Relaxed structures: C18H16N2O4

In C18H16N2O4, every O atom was replaced by S, Se or Te. Each began in the structure of C18H16N2O4, and the atoms and the lattice relaxed within its symmetry.

C18H16N2S4 (P-1), relaxed in rVV10:
{"group": "P-1", "cell": {"a": 6.494, "b": 8.351, "c": 8.991, "alpha": 83.06, "beta": 78.65, "gamma": 68.27}, "sites": [["C", "2i", 0.0277, 0.7671, 0.8788], ["C", "2i", 0.0857, 0.4352, 0.2151], ["C", "2i", 0.1037, 0.5195, 0.6748], ["C", "2i", 0.1089, 0.9811, 0.4543], ["C", "2i", 0.1738, 0.8836, 0.3305], ["C", "2i", 0.2202, 0.726, 0.7701], ["C", "2i", 0.2633, 0.6004, 0.665], ["C", "2i", 0.3901, 0.839, 0.229], ["C", "2i", 0.4662, 0.5615, 0.5515], ["H", "2i", 0.0154, 0.1387, 0.0361], ["H", "2i", 0.0542, 0.8329, 0.3015], ["H", "2i", 0.1283, 0.4195, 0.5991], ["H", "2i", 0.2118, 0.4961, 0.1975], ["H", "2i", 0.2275, 0.0314, 0.4855], ["H", "2i", 0.2673, 0.2857, 0.0343], ["H", "2i", 0.3375, 0.7924, 0.7668], ["H", "2i", 0.4343, 0.3579, 0.4482], ["N", "2i", 0.1194, 0.3136, 0.1166], ["S", "2i", 0.4096, 0.0822, 0.7524], ["S", "2i", 0.4239, 0.7004, 0.0924]]}

C18H16N2S4 (P-1), relaxed in r2SCAN+D3(BJ):
{"group": "P-1", "cell": {"a": 6.476, "b": 8.42, "c": 8.981, "alpha": 82.28, "beta": 77.6, "gamma": 67.87}, "sites": [["C", "2i", 0.03, 0.7696, 0.8784], ["C", "2i", 0.0869, 0.4287, 0.2084], ["C", "2i", 0.102, 0.5244, 0.6796], ["C", "2i", 0.1091, 0.9807, 0.4531], ["C", "2i", 0.1745, 0.8806, 0.3328], ["C", "2i", 0.2224, 0.7271, 0.7678], ["C", "2i", 0.2633, 0.6025, 0.6653], ["C", "2i", 0.3913, 0.8358, 0.2287], ["C", "2i", 0.4666, 0.5618, 0.5498], ["H", "2i", 0.0118, 0.1368, 0.0384], ["H", "2i", 0.0559, 0.8286, 0.3084], ["H", "2i", 0.1246, 0.4255, 0.606], ["H", "2i", 0.2149, 0.487, 0.1878], ["H", "2i", 0.2269, 0.0326, 0.4792], ["H", "2i", 0.2662, 0.28, 0.0294], ["H", "2i", 0.3409, 0.7917, 0.7611], ["H", "2i", 0.4337, 0.3586, 0.4544], ["N", "2i", 0.1183, 0.3085, 0.1128], ["S", "2i", 0.4089, 0.0864, 0.757], ["S", "2i", 0.4241, 0.6997, 0.0944]]}
